Relaxed structures: Mg4Sn3Ge3O16

One point defect at a time was put into Mg4Sn3Ge3O16: O vacancy (next to 2 Ge and 1 Mg); Mg vacancy (site 1 of 4); H interstitial. The perfect cell has 26 atoms. Its lattice was held, and the atoms relaxed.

Mg4Sn3Ge3O16 (P3m1), relaxed in r2SCAN+D3(BJ)-ATM:
{"group": "P3m1", "cell": {"a": 5.989, "c": 9.313}, "sites": [["Ge", "3d", 0.3249, 0.1624, 0.7474], ["Mg", "1b", "1/3", "2/3", 0.5367], ["Mg", "1b", "1/3", "2/3", 0.8974], ["Mg", "1c", "2/3", "1/3", 0.0207], ["Mg", "1c", "2/3", "1/3", 0.4241], ["O", "1a", 0, 0, 0.3637], ["O", "1a", 0, 0, 0.8543], ["O", "1b", "1/3", "2/3", 0.1187], ["O", "1c", "2/3", "1/3", 0.6373], ["O", "3d", 0.0339, 0.5169, 0.3759], ["O", "3d", 0.1604, 0.3209, 0.6526], ["O", "3d", 0.338, 0.169, 0.134], ["O", "3d", 0.5212, 0.0425, 0.8583], ["Sn", "3d", 0.1647, 0.3295, 0.2432]]}

A neutral O vacancy (next to 2 Ge and 1 Mg) in Mg4Sn3Ge3O16 (P3m1), 26-atom cell, relaxed in r2SCAN:
25
Lattice="5.9977 0 0 -2.9989 5.1942 0 0 0 9.36" pbc="T T T"
Mg 2.967 1.757 0.184
O 0.012 3.498 1.142
O 1.499 0.919 1.252
O 4.469 0.9 1.272
O 3.025 3.455 1.294
Sn -0.005 1.747 2.278
Sn -1.503 4.391 2.271
Sn 1.537 4.365 2.283
O 0.011 0.043 3.415
O -1.31 2.74 3.517
O 1.355 2.718 3.537
O 0.006 5.084 3.504
Mg 3.04 1.793 3.996
Mg -0.004 3.606 4.939
O 3.345 1.733 5.931
O -1.582 4.174 6.105
O 1.516 4.319 6.064
Ge 1.253 0.773 6.738
Ge 2.993 3.39 6.986
Ge 4.31 0.673 7.137
O 5.898 0 7.894
O 2.84 0.159 8.049
O 4.41 2.34 8.064
O 1.791 2.664 8.127
Mg 0.011 3.41 8.466

A neutral O vacancy (next to 2 Ge and 1 Mg) in Mg4Sn3Ge3O16 (P3m1), 26-atom cell, relaxed in PBEsol:
25
Lattice="6.0194 0 0 -3.0097 5.213 0 0 0 9.3699" pbc="T T T"
Mg 2.98 1.758 0.183
O 0.011 3.509 1.134
O 1.506 0.922 1.253
O 4.482 0.905 1.275
O 3.032 3.459 1.297
Sn -0.004 1.752 2.282
Sn -1.51 4.405 2.272
Sn 1.541 4.381 2.286
O 0.012 0.042 3.429
O -1.312 2.751 3.528
O 0.004 5.1 3.51
O 1.354 2.728 3.551
Mg 3.05 1.799 3.98
Mg -0.008 3.621 4.945
O 3.333 1.732 5.932
O -1.577 4.191 6.115
O 1.519 4.334 6.068
Ge 1.281 0.8 6.76
Ge 3.007 3.416 6.994
Ge 4.333 0.678 7.139
O 2.908 5.204 7.915
O 2.856 0.165 8.066
O 4.424 2.351 8.071
O 1.792 2.653 8.126
Mg 0.012 3.427 8.454

A neutral O vacancy (next to 2 Ge and 1 Mg) in Mg4Sn3Ge3O16 (P3m1), 26-atom cell, relaxed in r2SCAN+D3(BJ)-ATM:
25
Lattice="5.9885 0 0 -2.9943 5.1862 0 0 0 9.3133" pbc="T T T"
Mg 2.961 1.751 0.181
O 0.011 3.491 1.133
O 1.496 0.914 1.242
O 4.459 0.895 1.261
O 3.019 3.446 1.285
Sn -0.006 1.741 2.265
Sn -1.502 4.381 2.262
Sn 1.533 4.355 2.273
O 0.01 0.041 3.406
O -1.308 2.731 3.504
O 1.352 2.709 3.524
O 0.005 5.073 3.492
Mg 3.034 1.786 3.972
Mg -0.001 3.591 4.921
O 3.334 1.733 5.9
O 1.519 4.318 6.029
O -1.575 4.174 6.073
Ge 1.25 0.783 6.702
Ge 2.992 3.391 6.951
Ge 4.308 0.676 7.101
O 5.892 0.002 7.863
O 2.836 0.164 8.009
O 4.403 2.342 8.026
O 1.784 2.657 8.082
Mg 0.01 3.411 8.419

A neutral Mg vacancy (site 1 of 4) in Mg4Sn3Ge3O16 (P3m1), 26-atom cell, spin-polarized, relaxed in r2SCAN:
{"group": "P3m1", "cell": {"a": 5.998, "c": 9.36}, "sites": [["Ge", "3d", 0.1667, 0.3335, 0.7609], ["Mg", "1a", 0, 0, 0.0231], ["Mg", "1a", 0, 0, 0.4387], ["Mg", "1c", "2/3", "1/3", 0.7839], ["O", "1a", 0, 0, 0.6471], ["O", "1b", "1/3", "2/3", 0.359], ["O", "1b", "1/3", "2/3", 0.8777], ["O", "1c", "2/3", "1/3", 0.1263], ["O", "3d", 0.0224, 0.5112, 0.6745], ["O", "3d", 0.1691, 0.3382, 0.1263], ["O", "3d", 0.2932, 0.1466, 0.8647], ["O", "3d", 0.3433, 0.1717, 0.3615], ["Sn", "3d", 0.5004, 0.0008, 0.2438]]}

A neutral Mg vacancy (site 1 of 4) in Mg4Sn3Ge3O16 (P3m1), 26-atom cell, spin-polarized, relaxed in PBEsol:
{"group": "P3m1", "cell": {"a": 6.019, "c": 9.37}, "sites": [["Ge", "3d", 0.168, 0.3359, 0.7612], ["Mg", "1a", 0, 0, 0.0227], ["Mg", "1a", 0, 0, 0.439], ["Mg", "1c", "2/3", "1/3", 0.7825], ["O", "1a", 0, 0, 0.6473], ["O", "1b", "1/3", "2/3", 0.3601], ["O", "1b", "1/3", "2/3", 0.8757], ["O", "1c", "2/3", "1/3", 0.1255], ["O", "3d", 0.0197, 0.5098, 0.6723], ["O", "3d", 0.168, 0.336, 0.1274], ["O", "3d", 0.2944, 0.1472, 0.8656], ["O", "3d", 0.3448, 0.1724, 0.3627], ["Sn", "3d", 0.5003, 0.0005, 0.2434]]}

A neutral Mg vacancy (site 1 of 4) in Mg4Sn3Ge3O16 (P3m1), 26-atom cell, spin-polarized, relaxed in r2SCAN+D3(BJ)-ATM:
{"group": "P3m1", "cell": {"a": 5.989, "c": 9.313}, "sites": [["Ge", "3d", 0.1667, 0.3334, 0.7605], ["Mg", "1a", 0, 0, 0.0232], ["Mg", "1a", 0, 0, 0.4382], ["Mg", "1c", "2/3", "1/3", 0.7839], ["O", "1a", 0, 0, 0.6468], ["O", "1b", "1/3", "2/3", 0.3602], ["O", "1b", "1/3", "2/3", 0.8782], ["O", "1c", "2/3", "1/3", 0.1256], ["O", "3d", 0.0223, 0.5112, 0.6736], ["O", "3d", 0.1691, 0.3383, 0.1259], ["O", "3d", 0.2936, 0.1468, 0.865], ["O", "3d", 0.3439, 0.1719, 0.3625], ["Sn", "3d", 0.5004, 0.0008, 0.244]]}

A neutral H interstitial in Mg4Sn3Ge3O16 (P3m1), 26-atom cell, relaxed in r2SCAN:
27
Lattice="5.9977 0 0 -2.9989 5.1942 0 0 0 9.36" pbc="T T T"
Mg 3.083 1.78 0.164
H 0.827 0.477 0.27
O 1.378 0.796 1.044
O -0.029 3.446 1.147
O 4.462 0.883 1.289
O 2.996 3.423 1.289
Sn 1.489 4.323 2.276
Sn -0.06 1.721 2.376
Sn -1.539 4.282 2.376
O 2.981 5.184 3.427
O 1.363 2.657 3.531
O -0.016 5.046 3.531
O -1.36 2.678 3.646
Mg 2.994 1.729 4.084
Mg 0.05 3.492 5.101
O 3.054 1.763 6.03
O 0.074 1.701 6.145
O -1.489 4.407 6.145
O 1.632 4.405 6.162
Ge 1.548 0.894 7.009
Ge 4.609 0.888 7.039
Ge 3.074 3.547 7.039
O 0.106 0.061 8.076
O 3.068 0.257 8.089
O 1.757 2.529 8.089
O 4.385 2.532 8.079
Mg 0.072 3.504 8.43

A neutral H interstitial in Mg4Sn3Ge3O16 (P3m1), 26-atom cell, relaxed in PBEsol:
27
Lattice="6.0194 0 0 -3.0097 5.213 0 0 0 9.3699" pbc="T T T"
H 0.795 0.459 0.231
Mg 3.082 1.78 0.173
O 1.363 0.787 1.024
O -0.027 3.46 1.138
O 4.469 0.885 1.294
O 3.001 3.428 1.294
Sn 1.494 4.338 2.283
Sn -0.058 1.726 2.367
Sn -1.544 4.3 2.367
O 2.995 5.205 3.438
O 1.364 2.666 3.541
O -0.019 5.061 3.541
O -1.357 2.692 3.649
Mg 3.01 1.738 4.073
Mg 0.051 3.505 5.1
O 3.072 1.774 6.033
O 0.078 1.717 6.16
O -1.484 4.422 6.16
O 1.64 4.422 6.181
Ge 1.56 0.901 7.02
Ge 4.628 0.897 7.055
Ge 3.091 3.56 7.055
O 0.121 0.07 8.108
O 3.084 0.262 8.107
O 1.769 2.539 8.107
O 4.401 2.541 8.102
Mg 0.076 3.519 8.41

A neutral H interstitial in Mg4Sn3Ge3O16 (P3m1), 26-atom cell, relaxed in r2SCAN+D3(BJ)-ATM:
27
Lattice="5.9885 0 0 -2.9943 5.1862 0 0 0 9.3133" pbc="T T T"
Mg 3.075 1.775 0.165
H 0.823 0.475 0.259
O 1.375 0.794 1.035
O -0.028 3.441 1.138
O 4.454 0.882 1.281
O 2.991 3.416 1.281
Sn 1.488 4.316 2.265
Sn -0.058 1.718 2.364
Sn -1.536 4.277 2.364
O 2.976 5.176 3.419
O 1.363 2.654 3.518
O -0.015 5.039 3.518
O -1.356 2.675 3.633
Mg 2.991 1.727 4.059
Mg 0.052 3.487 5.075
O 3.049 1.761 5.998
O 0.073 1.699 6.111
O -1.486 4.4 6.111
O 1.629 4.398 6.129
Ge 1.546 0.892 6.972
Ge 4.601 0.887 7.004
Ge 3.069 3.541 7.004
O 0.106 0.061 8.042
O 4.378 2.528 8.042
O 3.063 0.256 8.052
O 1.753 2.525 8.052
Mg 0.071 3.499 8.384
